Relaxed structures: Mg2SeTe

In Mg2SeTe, every Mg atom was replaced by Ca or Sr. Each began in the structure of Mg2SeTe, and the atoms and the lattice relaxed within its symmetry.

Mg2SeTe (R3m), relaxed in r2SCAN (our DFT code):
{"group": "R3m", "cell": {"a": 4.384, "c": 21.545}, "sites": [["Mg", "3a", 0, 0, 0.5119], ["Mg", "3a", 0, 0, 0.9995], ["Se", "3a", 0, 0, 0.8799], ["Te", "3a", 0, 0, 0.3823]]}

Mg2SeTe (R3m), relaxed in PBEsol+D3(BJ) (VASP):
{"group": "R3m", "cell": {"a": 4.318, "c": 21.228}, "sites": [["Mg", "3a", 0, 0, 0.5124], ["Mg", "3a", 0, 0, 0.9991], ["Se", "3a", 0, 0, 0.8793], ["Te", "3a", 0, 0, 0.3828]]}

Mg2SeTe (R3m), relaxed in r2SCAN+rVV10 (our DFT code):
{"group": "R3m", "cell": {"a": 4.368, "c": 21.469}, "sites": [["Mg", "3a", 0, 0, 0.512], ["Mg", "3a", 0, 0, 0.9994], ["Se", "3a", 0, 0, 0.8798], ["Te", "3a", 0, 0, 0.3824]]}

Ca2SeTe (R3m), relaxed in r2SCAN (our DFT code):
{"group": "R3m", "cell": {"a": 4.797, "c": 23.799}, "sites": [["Ca", "3a", 0, 0, 0.5114], ["Ca", "3a", 0, 0, 0.9993], ["Se", "3a", 0, 0, 0.8799], ["Te", "3a", 0, 0, 0.383]]}

Ca2SeTe (R3m), relaxed in PBEsol (our DFT code):
{"group": "R3m", "cell": {"a": 4.744, "c": 23.619}, "sites": [["Ca", "3a", 0, 0, 0.001], ["Ca", "3a", 0, 0, 0.4885], ["Se", "3a", 0, 0, 0.1202], ["Te", "3a", 0, 0, 0.6167]]}

Ca2SeTe (R3m), relaxed in PBEsol+D3(BJ) (VASP):
{"group": "R3m", "cell": {"a": 4.683, "c": 23.407}, "sites": [["Ca", "3a", 0, 0, 0.0013], ["Ca", "3a", 0, 0, 0.4885], ["Se", "3a", 0, 0, 0.1204], ["Te", "3a", 0, 0, 0.6162]]}

Sr2SeTe (R3m), relaxed in r2SCAN (our DFT code):
{"group": "R3m", "cell": {"a": 5.055, "c": 25.123}, "sites": [["Se", "3a", 0, 0, 0.1198], ["Sr", "3a", 0, 0, 0.0003], ["Sr", "3a", 0, 0, 0.4891], ["Te", "3a", 0, 0, 0.6171]]}

Sr2SeTe (R3m), relaxed in PBEsol (our DFT code):
{"group": "R3m", "cell": {"a": 4.992, "c": 24.891}, "sites": [["Se", "3a", 0, 0, 0.8801], ["Sr", "3a", 0, 0, 0.5109], ["Sr", "3a", 0, 0, 0.9995], ["Te", "3a", 0, 0, 0.3832]]}

Sr2SeTe (R3m), relaxed in PBEsol+D3(BJ) (VASP):
{"group": "R3m", "cell": {"a": 4.927, "c": 24.703}, "sites": [["Se", "3a", 0, 0, 0.88], ["Sr", "3a", 0, 0, 0.5108], ["Sr", "3a", 0, 0, 0.9991], ["Te", "3a", 0, 0, 0.3837]]}

Sr2SeTe (R3m), relaxed in r2SCAN+rVV10 (our DFT code):
{"group": "R3m", "cell": {"a": 5.025, "c": 25.026}, "sites": [["Se", "3a", 0, 0, 0.1199], ["Sr", "3a", 0, 0, 0.0005], ["Sr", "3a", 0, 0, 0.4891], ["Te", "3a", 0, 0, 0.6169]]}
